Computed properties of CoPdCuIn (F-43m)

CoPdCuIn was modelled from CoNiCuIn (F-43m; itself made from Co2NiAl by substitution) by replacing Ni by Pd.

We optimised the atoms and lattice with plane-wave LDA in VASP, keeping the symmetry. We then ran r2SCAN (VASP) and all-electron PBE (FLEUR) on the result. For comparison we relaxed it with the machine-learned potential PET-OMat-S.

Computing times, on virtual CPUs of a shared server
Method | k-points | One run
LDA (VASP) | 11×11×11 | not given
PBE (FLEUR) | 11×11×11 | 11 min on 1 CPU
r2SCAN (VASP) | 11×11×11 | not given
PET-OMat-S | n/a | under 1 s on 1 CPU
One run is the wall time to compute the 4-atom cell from scratch, at fixed geometry with those k-points, plus any analysis of its bands, orbitals and charges, which differs between methods.

A machine-learned potential finds that this structure, once disturbed, distorts and gains at least 28 meV per atom. The density of states is a broadened average over interpolated bands, and can be 20% or more from the value at the Fermi level itself. The Fermi velocity is from interpolated bands, which at times puts it 10 to 20% too low. Bulk CoPdCuIn was computed with parallel spins. At its relaxed geometry under LDA, the lower of two antiparallel starts ends within 15 meV per magnetic atom, so the true order is left open.

The crystal is cubic (F-43m). Its primitive cell in extended XYZ format, in Å:
4
Lattice="0 2.9973 2.9973 2.9973 0 2.9973 2.9973 2.9973 0" pbc="T T T"
Co 1.499 1.499 1.499
Pd 2.997 2.997 2.997
Cu 4.496 4.496 4.496
In 0 0 0

Property | LDA | PET-OMat-S | r2SCAN | PBE
Formation energy (eV/atom) | −0.011 | 0.014 | n/a | n/a
Spin moment per atom (μB) | 0.16 | n/a | 0.46 | 0.25
Volume per atom (Å³) | 13.46 | 14.64 | n/a | n/a
Density of states at E_F (states/eV per atom) | 1.07 | n/a | 0.47 | 1.18
Mean Fermi velocity (10⁵ m/s) | 2.7 | n/a | 7.4 | 2.6

It has no band gap in LDA, and the states at the Fermi level are mainly Co d. In Quantum ESPRESSO, LDA gives a spin moment per atom of 0.23 μB.

At 0 K, PET-OMat-S finds almost no stiffness against one strain.